Relaxed structures: MoCoGe

In MoCoGe, one Ge atom in 9 (next to 3 Co and 6 Mo) was replaced by Si or As. All runs used one cell of 27 atoms, in which the atoms and the lattice relaxed.

MoCoGe (P31m), spin-polarized, relaxed in PBE (VASP):
{"group": "P31m", "cell": {"a": 6.089, "c": 3.821}, "sites": [["Co", "3c", 0, 0.2417, 0.4999], ["Ge", "1a", 0, 0, 0.9999], ["Ge", "2b", "1/3", "2/3", 0.5001], ["Mo", "3c", 0, 0.5745, 0.0001]]}

Si substituting for Ge (next to 3 Co and 6 Mo) in MoCoGe (P31m), 1 in 9, spin-polarized, relaxed in PBE (VASP):
{"group": "R3", "cell": {"a": 10.525, "c": 11.43}, "sites": [["Co", "9b", 0.16, 0.4141, 0.5001], ["Co", "9b", 0.1617, 0.4132, 0.1665], ["Co", "9b", 0.1646, 0.4197, 0.8334], ["Ge", "3a", 0, 0, 0.4997], ["Ge", "3a", 0, 0, 0.8335], ["Ge", "9b", 0, 0.3339, 0.6667], ["Ge", "9b", 0.0022, 0.6673, 0.5], ["Mo", "9b", 0.0488, 0.86, 0.0027], ["Mo", "9b", 0.0493, 0.8601, 0.3309], ["Mo", "9b", 0.0501, 0.8585, 0.6664], ["Si", "3a", 0, 0, 0.1668]]}

As substituting for Ge (next to 3 Co and 6 Mo) in MoCoGe (P31m), 1 in 9, spin-polarized, relaxed in PBE (VASP):
{"group": "R3", "cell": {"a": 10.51, "c": 11.528}, "sites": [["As", "3a", 0, 0, 0.1665], ["Co", "9b", 0.1602, 0.4136, 0.5], ["Co", "9b", 0.1613, 0.4134, 0.1667], ["Co", "9b", 0.163, 0.4169, 0.8332], ["Ge", "3a", 0, 0, 0.5008], ["Ge", "3a", 0, 0, 0.8327], ["Ge", "9b", 0.0001, 0.6672, 0.8333], ["Ge", "9b", 0.0002, 0.3334, 0], ["Mo", "9b", 0.0491, 0.8574, 0.6668], ["Mo", "9b", 0.0491, 0.8582, 0.3339], ["Mo", "9b", 0.0494, 0.8581, 0.9993]]}
